Crystal record: KNaGe2As2 (P3m1)

The starting structure is a calculated one from the Open Quantum Materials Database.

HSE06: hybrid DFT (VASP), gave the structure
r2SCAN: meta-GGA DFT (VASP), relaxed for itself
PET-OMAD-S: machine-learned potential, relaxed for itself
LAK: meta-GGA DFT (VASP), at the HSE06 geometry

Computing times, on virtual CPUs of a shared Intel Xeon server
Method | k-points | One run
HSE06 (VASP) | 6×6×2 | 5.5 min on 12 CPUs
r2SCAN (VASP) | 8×8×2 | 2.2 min on 1 CPU
LAK (VASP) | 8×8×2 | 1.9 min on 1 CPU
TASK (VASP) | 8×8×2 | 2.5 min on 1 CPU
HSE03 (VASP) | 5×5×1 | 4.1 min on 1 CPU
PET-OMAD-S | n/a | under 1 s on 1 CPU
One run is the wall time to compute the 6-atom cell from scratch, at fixed geometry with those k-points, plus any analysis of its bands, orbitals and charges, which differs between methods. Semilocal runs correct the energies, forces and stresses of HSE06 (VASP) for a coarse k-mesh, and a single run's time leaves them out.

The HSE06 k-mesh is coarse, which can put its gap about 0.05 eV off.

Property | Method and value
Band gap (eV) | HSE06 gives 0.97, r2SCAN gives 0.66, LAK gives 0.95
Formation energy (eV/atom) | HSE06 gives −0.332, r2SCAN gives −0.379, PET-OMAD-S gives −0.295
Volume per atom (Å³) | HSE06 gives 25.40, r2SCAN gives 25.25, PET-OMAD-S gives 24.99
Bulk modulus (GPa) | PET-OMAD-S gives 32
Harmonic-mean electron mass (m_e) | LAK gives 0.280
Harmonic-mean hole mass (m_e) | r2SCAN gives 0.32, LAK gives 0.34
Shear modulus (GPa) | PET-OMAD-S gives 20
Debye temperature from elasticity (K) | PET-OMAD-S gives 253
Highest TO phonon at Γ (cm⁻¹) | PET-OMAD-S gives 261

In HSE06 the gap is indirect. Local-orbital PBEsol in the program SIESTA disagrees on the harmonic-mean electron mass, giving 0.077 m_e. TASK in the program VASP disagrees on the band gap, giving 1.43 eV.

At 0 K, PBEsol in the program GPAW finds no imaginary vibration at the zone centre.

Trigonal, P3m1 (No. 156), with a = 3.823 Å, c = 12.043 Å
Na 1b (1/3, 2/3, 0.5011)
K 1a (0, 0, 0.0003)
Ge 1c (2/3, 1/3, 0.2205), 1c (2/3, 1/3, 0.6920)
As 1a (0, 0, 0.3212), 1b (1/3, 2/3, 0.7926)